Computed properties of AgCuIn (P3m1)

This crystal was derived from AgCuAl (P3m1; itself made from Ag by substitution) by replacing Al by In.

How was it computed?
The geometry is from PBEsol (GPAW, 550 eV cutoff) under symmetry constraints. Values from the machine-learned potential MACE-MPA-0 follow a separate relaxation.

Computing times, on virtual CPUs of a shared server
Method | k-points | One run
PBEsol (GPAW) | 14×14×6 | 2.5 min on 2 CPUs
r2SCAN+rVV10 (VASP) | 14×14×6 | not given
MACE-MPA-0 | n/a | under 1 s on 1 CPU
One run is the wall time to compute the 3-atom cell from scratch, at fixed geometry with those k-points, plus any analysis of its bands, orbitals and charges, which differs between methods.

A machine-learned potential finds that this structure, once disturbed, distorts and gains at least 90 meV per atom. The density of states is a broadened average over interpolated bands, and can be 20% or more from the value at the Fermi level itself. In a related crystal, the mean Fermi velocity still moved on a denser k-mesh. The Fermi velocity is from interpolated bands, which at times puts it 10 to 20% too low.

Where are the atoms?
The crystal is trigonal (P3m1). Its primitive cell in extended XYZ format, in Å:
3
Lattice="0 1.4994 -2.597 0 1.4994 2.597 6.555 0 0" pbc="T T T"
In 0.096 0 0
Cu 2.217 1.499 0.866
Ag 4.242 1.499 -0.866

What is known of its stability?
At 0 K, MACE-MPA-0 finds it unstable, with imaginary vibration in a supercell of 12 atoms (down to 45i cm⁻¹). In PBEsol it is unstable against its elements.

What does the calculation predict?
Property | PBEsol | MACE-MPA-0
Formation energy (eV/atom) | 0.135 | 0.136
Volume per atom (Å³) | 17.02 | 18.35
Bulk modulus (GPa) | n/a | 70
Density of states at E_F (states/eV per atom) | 0.32 | n/a
Mean Fermi velocity (10⁵ m/s) | 9.9 | n/a

It has no band gap in PBEsol.